Relaxed structures: TaSnS2Se2

Sheets with different numbers of (100) layers were taken from layered TaSnS2Se2, stacked as in the bulk. Indices refer to the conventional cell of the ordered crystal (P2/m). Each sheet stands free in vacuum, and its atoms and in-plane lattice relaxed.

A sheet of TaSnS2Se2 (P2/m), 1 layer, relaxed in PBE+D3(BJ) (VASP):
6
Lattice="6.648 0 0 0 3.5515 0 0 0 16.2103" pbc="T T F"
Se 2.045 0 6.489
S 5.615 1.776 6.711
Ta 0 0 8.105
Sn 3.324 1.776 8.105
S 1.033 1.776 9.5
Se 4.603 0 9.722

A sheet of TaSnS2Se2 (P2/m), 2 layers, relaxed in PBE+D3(BJ) (VASP):
12
Lattice="6.6553 0 0 0 3.5481 0 0 0 21.9998" pbc="T T F"
Se 2.029 0 6.463
S 5.63 1.774 6.686
Sn 3.334 1.774 8.046
Ta 6.643 0 8.11
S 1.036 1.774 9.479
Se 4.602 0 9.688
Se 2.136 0 12.312
S 5.702 1.774 12.521
Ta 0.095 0 13.89
Sn 3.404 1.774 13.953
S 1.108 1.774 15.313
Se 4.709 0 15.537
